Relaxed structures: AgAl4

The amount of Pb in AgAl4 was varied, by putting it in place of one Ag atom in cells of 30 and 20 atoms. In each cell the atoms and the lattice relaxed.

AgAl4 (P-6m2), relaxed in r2SCAN (VASP):
{"group": "P-6m2", "cell": {"a": 2.859, "c": 22.854}, "sites": [["Ag", "2g", 0, 0, 0.0993], ["Al", "1b", 0, 0, 0.5], ["Al", "1c", "1/3", "2/3", 0], ["Al", "2g", 0, 0, 0.3], ["Al", "2h", "1/3", "2/3", 0.1999], ["Al", "2h", "1/3", "2/3", 0.4001]]}

Pb substituting for Ag in AgAl4 (P-6m2), 16.7% Pb, relaxed in PBEsol (VASP):
{"group": "P31m", "cell": {"a": 4.943, "c": 24.19}, "sites": [["Ag", "1a", 0, 0, 0.1127], ["Ag", "2b", "1/3", "2/3", 0.1119], ["Ag", "2b", "1/3", "2/3", 0.9302], ["Al", "1a", 0, 0, 0.3013], ["Al", "1a", 0, 0, 0.4934], ["Al", "1a", 0, 0, 0.6861], ["Al", "2b", "1/3", "2/3", 0.3014], ["Al", "2b", "1/3", "2/3", 0.493], ["Al", "2b", "1/3", "2/3", 0.6842], ["Al", "3c", 0, 0.329, 0.0186], ["Al", "3c", 0, 0.3332, 0.3969], ["Al", "3c", 0, 0.3335, 0.5895], ["Al", "3c", 0, 0.3341, 0.2066], ["Al", "3c", 0, 0.3407, 0.7812], ["Pb", "1a", 0, 0, 0.8865]]}

Pb substituting for Ag in AgAl4 (P-6m2), 25% Pb, relaxed in PBEsol (VASP):
20
Lattice="2.9276 -0.0006 0.0008 -1.4644 2.5364 0 0.0135 0.0078 46.4699" pbc="T T T"
Ag 0.023 0.029 2.113
Al 0.024 1.721 4.346
Al 0.027 0.031 6.603
Al 0.034 1.726 8.888
Al 0.045 0.041 11.169
Al 0.058 1.74 13.452
Al 0.084 0.064 15.745
Al 0.095 1.761 18.026
Pb 0.137 1.785 20.982
Al 0.128 1.78 23.927
Ag 0.123 0.087 26.171
Al 0.11 1.77 28.393
Al 0.091 0.068 30.637
Al 0.071 1.748 32.902
Al 0.058 0.049 35.181
Al 0.045 1.732 37.458
Al 0.038 0.038 39.727
Al 0.035 1.727 41.971
Ag 0.035 0.036 44.205
Al 0.035 1.727 46.394
